Relaxed structures: Mg2Cd2SSe3

In Mg2Cd2SSe3, every Cd atom was replaced by Zn, Hg or Pb. Each began in the structure of Mg2Cd2SSe3, and the atoms and the lattice relaxed within its symmetry.

Mg2Cd2SSe3 (P3m1), relaxed in HISS:
{"group": "P3m1", "cell": {"a": 4.225, "c": 13.674}, "sites": [["Cd", "1b", "1/3", "2/3", 0.502], ["Cd", "1c", "2/3", "1/3", 0.2387], ["Mg", "1b", "1/3", "2/3", 0.0033], ["Mg", "1c", "2/3", "1/3", 0.7548], ["S", "1b", "1/3", "2/3", 0.182], ["Se", "1b", "1/3", "2/3", 0.6954], ["Se", "1c", "2/3", "1/3", 0.4325], ["Se", "1c", "2/3", "1/3", 0.943]]}

Mg2Zn2SSe3 (P3m1), relaxed in HSE06:
{"group": "P3m1", "cell": {"a": 4.064, "c": 13.347}, "sites": [["Mg", "1b", "1/3", "2/3", 0.0127], ["Mg", "1c", "2/3", "1/3", 0.7485], ["S", "1b", "1/3", "2/3", 0.1965], ["Se", "1b", "1/3", "2/3", 0.6784], ["Se", "1c", "2/3", "1/3", 0.433], ["Se", "1c", "2/3", "1/3", 0.9413], ["Zn", "1b", "1/3", "2/3", 0.4935], ["Zn", "1c", "2/3", "1/3", 0.2477]]}

Mg2Zn2SSe3 (P3m1), relaxed in PBEsol:
{"group": "P3m1", "cell": {"a": 4.025, "c": 13.294}, "sites": [["Mg", "1b", "1/3", "2/3", 0.0145], ["Mg", "1c", "2/3", "1/3", 0.7481], ["S", "1b", "1/3", "2/3", 0.1989], ["Se", "1b", "1/3", "2/3", 0.6756], ["Se", "1c", "2/3", "1/3", 0.4327], ["Se", "1c", "2/3", "1/3", 0.9409], ["Zn", "1b", "1/3", "2/3", 0.4924], ["Zn", "1c", "2/3", "1/3", 0.2486]]}

Mg2Zn2SSe3 (P3m1), relaxed in r2SCAN:
{"group": "P3m1", "cell": {"a": 4.047, "c": 13.318}, "sites": [["Mg", "1b", "1/3", "2/3", 0.0132], ["Mg", "1c", "2/3", "1/3", 0.7482], ["S", "1b", "1/3", "2/3", 0.1974], ["Se", "1b", "1/3", "2/3", 0.6773], ["Se", "1c", "2/3", "1/3", 0.433], ["Se", "1c", "2/3", "1/3", 0.941], ["Zn", "1b", "1/3", "2/3", 0.4932], ["Zn", "1c", "2/3", "1/3", 0.2484]]}

Mg2Hg2SSe3 (P3m1), relaxed in PBEsol:
{"group": "P3m1", "cell": {"a": 4.237, "c": 13.68}, "sites": [["Hg", "1b", "1/3", "2/3", 0.5033], ["Hg", "1c", "2/3", "1/3", 0.2378], ["Mg", "1b", "1/3", "2/3", 0.0021], ["Mg", "1c", "2/3", "1/3", 0.7546], ["S", "1b", "1/3", "2/3", 0.1816], ["Se", "1b", "1/3", "2/3", 0.697], ["Se", "1c", "2/3", "1/3", 0.4323], ["Se", "1c", "2/3", "1/3", 0.9428]]}

Mg2Hg2SSe3 (P3m1), relaxed in r2SCAN:
{"group": "P3m1", "cell": {"a": 4.254, "c": 13.787}, "sites": [["Hg", "1b", "1/3", "2/3", 0.5046], ["Hg", "1c", "2/3", "1/3", 0.2382], ["Mg", "1b", "1/3", "2/3", 0.0012], ["Mg", "1c", "2/3", "1/3", 0.7554], ["S", "1b", "1/3", "2/3", 0.1794], ["Se", "1b", "1/3", "2/3", 0.6983], ["Se", "1c", "2/3", "1/3", 0.4323], ["Se", "1c", "2/3", "1/3", 0.9424]]}

Mg2Pb2SSe3 (P3m1), unstable to distortion according to a learned potential, relaxed in HISS:
{"group": "P3m1", "cell": {"a": 4.29, "c": 15.547}, "sites": [["Mg", "1b", "1/3", "2/3", 0.9853], ["Mg", "1c", "2/3", "1/3", 0.7752], ["Pb", "1b", "1/3", "2/3", 0.5209], ["Pb", "1c", "2/3", "1/3", 0.2252], ["S", "1b", "1/3", "2/3", 0.1469], ["Se", "1b", "1/3", "2/3", 0.7272], ["Se", "1c", "2/3", "1/3", 0.4274], ["Se", "1c", "2/3", "1/3", 0.9435]]}

Mg2Pb2SSe3 (P3m1), held on the lattice of Mg2Cd2SSe3, relaxed in HSE06:
{"group": "P3m1", "cell": {"a": 4.244, "c": 13.731}, "sites": [["Mg", "1b", "1/3", "2/3", 0.9664], ["Mg", "1c", "2/3", "1/3", 0.7756], ["Pb", "1b", "1/3", "2/3", 0.5253], ["Pb", "1c", "2/3", "1/3", 0.2185], ["S", "1b", "1/3", "2/3", 0.1429], ["Se", "1b", "1/3", "2/3", 0.7408], ["Se", "1c", "2/3", "1/3", 0.4273], ["Se", "1c", "2/3", "1/3", 0.9549]]}

Mg2Pb2SSe3 (P3m1), held on the lattice of Mg2Cd2SSe3, relaxed in PBEsol:
{"group": "P3m1", "cell": {"a": 4.216, "c": 13.634}, "sites": [["Mg", "1b", "1/3", "2/3", 0.9621], ["Mg", "1c", "2/3", "1/3", 0.777], ["Pb", "1b", "1/3", "2/3", 0.5263], ["Pb", "1c", "2/3", "1/3", 0.2188], ["S", "1b", "1/3", "2/3", 0.1415], ["Se", "1b", "1/3", "2/3", 0.7417], ["Se", "1c", "2/3", "1/3", 0.4262], ["Se", "1c", "2/3", "1/3", 0.9582]]}

Mg2Pb2SSe3 (P3m1), held on the lattice of Mg2Cd2SSe3, relaxed in r2SCAN:
{"group": "P3m1", "cell": {"a": 4.237, "c": 13.721}, "sites": [["Mg", "1b", "1/3", "2/3", 0.9662], ["Mg", "1c", "2/3", "1/3", 0.7751], ["Pb", "1b", "1/3", "2/3", 0.5259], ["Pb", "1c", "2/3", "1/3", 0.2194], ["S", "1b", "1/3", "2/3", 0.1426], ["Se", "1b", "1/3", "2/3", 0.741], ["Se", "1c", "2/3", "1/3", 0.4271], ["Se", "1c", "2/3", "1/3", 0.9544]]}
